Relaxed structures: Hf2ZrC3

The amount of B in Hf2ZrC3 was varied, by putting it in place of one C atom (site 1 of 4) in cells of 24 and 12 atoms. In each cell the atoms and the lattice relaxed.

Hf2ZrC3 (P2/m), relaxed in PBEsol (GPAW):
{"group": "P2/m", "cell": {"a": 5.674, "b": 3.276, "c": 8.026, "beta": 90.02}, "sites": [["C", "1a", 0, 0, 0], ["C", "1e", 0.5, 0.5, 0], ["C", "2m", 0.3322, 0, 0.334], ["C", "2n", 0.1655, 0.5, 0.6653], ["Hf", "1c", 0, 0, 0.5], ["Hf", "1h", 0.5, 0.5, 0.5], ["Hf", "2n", 0.1666, 0.5, 0.1669], ["Zr", "2m", 0.3332, 0, 0.8326]]}

Hf2ZrC3 (P2/m), relaxed in rSCAN (VASP):
{"group": "P2/m", "cell": {"a": 5.699, "b": 3.29, "c": 8.061, "beta": 90.02}, "sites": [["C", "1a", 0, 0, 0], ["C", "1e", 0.5, 0.5, 0], ["C", "2m", 0.3314, 0, 0.3345], ["C", "2n", 0.1647, 0.5, 0.6644], ["Hf", "1c", 0, 0, 0.5], ["Hf", "1h", 0.5, 0.5, 0.5], ["Hf", "2n", 0.1665, 0.5, 0.1672], ["Zr", "2m", 0.3332, 0, 0.8324]]}

Hf2ZrC3 (P2/m), relaxed in PBE (SIESTA):
{"group": "P2/m", "cell": {"a": 5.724, "b": 3.304, "c": 8.096, "beta": 90.01}, "sites": [["C", "1a", 0, 0, 0], ["C", "1e", 0.5, 0.5, 0], ["C", "2m", 0.3318, 0, 0.3342], ["C", "2n", 0.1651, 0.5, 0.6649], ["Hf", "1c", 0, 0, 0.5], ["Hf", "1h", 0.5, 0.5, 0.5], ["Hf", "2n", 0.1666, 0.5, 0.167], ["Zr", "2m", 0.3332, 0, 0.8326]]}

B substituting for C (site 1 of 4) in Hf2ZrC3 (P2/m), 8.33% B, relaxed in PBEsol (GPAW):
24
Lattice="0 -6.5713 0 5.69 -3.2857 -0.0013 -0.0019 3.2857 8.0454" pbc="T T T"
C 5.685 -6.571 0.01
C 2.847 -4.931 0.007
C 2.847 -1.64 0.007
Hf 4.741 -8.201 1.341
Hf 4.741 -4.942 1.341
Zr 1.887 -3.286 1.333
Zr 1.904 -6.571 1.359
C 3.804 -6.571 2.676
C 0.939 -4.926 2.685
C 3.801 -3.286 2.692
C 0.939 -1.645 2.685
Hf 2.857 -4.904 4.001
Hf 0 -3.286 4.027
Hf 5.663 -3.286 3.997
Hf 2.857 -1.667 4.001
C 4.747 -4.928 5.351
C 1.889 -3.286 5.357
C 4.747 -1.643 5.351
B 1.892 0 5.359
Zr 3.791 -3.286 6.692
Hf 0.934 -1.667 6.724
Zr 3.816 0 6.721
Hf 0.934 1.667 6.724
C 5.687 -6.571 8.039

B substituting for C (site 1 of 4) in Hf2ZrC3 (P2/m), 8.33% B, relaxed in PBE (SIESTA):
24
Lattice="0 -6.6289 0 5.7395 -3.3144 -0.0014 -0.002 3.3144 8.1165" pbc="T T T"
C 2.872 -8.283 0.008
C 5.734 -6.629 0.011
C 2.872 -4.974 0.008
Zr 1.904 -3.314 1.345
Hf 4.783 -8.272 1.353
Zr 1.92 -6.629 1.372
Hf 4.783 -4.986 1.353
C 3.84 -6.629 2.7
C 0.945 -4.969 2.712
C 3.836 -3.314 2.72
C 0.945 -1.66 2.712
Hf 2.88 -4.949 4.038
Hf 5.714 -3.314 4.033
Hf 2.88 -1.68 4.038
Hf 0 -3.314 4.063
C 4.791 -4.971 5.394
C 1.903 -3.314 5.403
C 4.791 -1.658 5.394
B 1.907 0 5.406
Zr 3.824 -3.314 6.751
Hf 0.942 -1.68 6.781
Zr 3.846 0 6.778
Hf 0.942 1.68 6.781
C -0.002 -3.314 8.109

B substituting for C (site 1 of 4) in Hf2ZrC3 (P2/m), 16.7% B, relaxed in PBEsol (GPAW):
12
Lattice="0 -3.2852 0 -5.7086 0 0.0046 0.0065 0 -8.091" pbc="T T T"
C -2.844 -1.643 -8.072
C 0.001 0 -8.084
Hf -0.946 -1.643 -6.741
Zr -3.801 0 -6.733
C -4.764 -1.643 -5.394
C -1.886 0 -5.394
Hf -2.818 -1.643 -4.097
Hf -0.023 0 -4.068
C -0.942 -1.643 -2.709
B -3.808 0 -2.698
Hf -4.789 -1.643 -1.291
Zr -1.877 0 -1.333

B substituting for C (site 1 of 4) in Hf2ZrC3 (P2/m), 16.7% B, relaxed in rSCAN (VASP):
12
Lattice="0 -3.2993 0 -5.7368 0 0.0051 0.0072 0 -8.1297" pbc="T T T"
C -2.857 -1.65 -8.107
C 0.001 0 -8.122
Hf -0.95 -1.65 -6.772
Zr -3.82 0 -6.763
C -4.792 -1.65 -5.415
C -1.889 0 -5.416
Hf -2.83 -1.65 -4.115
Hf -0.022 0 -4.087
C -0.941 -1.65 -2.73
B -3.83 0 -2.713
Hf -4.814 -1.65 -1.299
Zr -1.89 0 -1.343

B substituting for C (site 1 of 4) in Hf2ZrC3 (P2/m), 16.7% B, relaxed in PBE (SIESTA):
12
Lattice="0 -3.3134 0 -5.7595 0 0.0043 0.006 0 -8.1612" pbc="T T T"
C 0.001 0 -8.155
C -2.87 -1.657 -8.142
Hf -0.955 -1.657 -6.799
Zr -3.836 0 -6.792
C -4.809 -1.657 -5.438
C -1.9 0 -5.438
Hf -2.845 -1.657 -4.129
Hf -0.021 0 -4.102
C -0.948 -1.657 -2.736
B -3.844 0 -2.723
Hf -4.831 -1.657 -1.307
Zr -1.898 0 -1.347
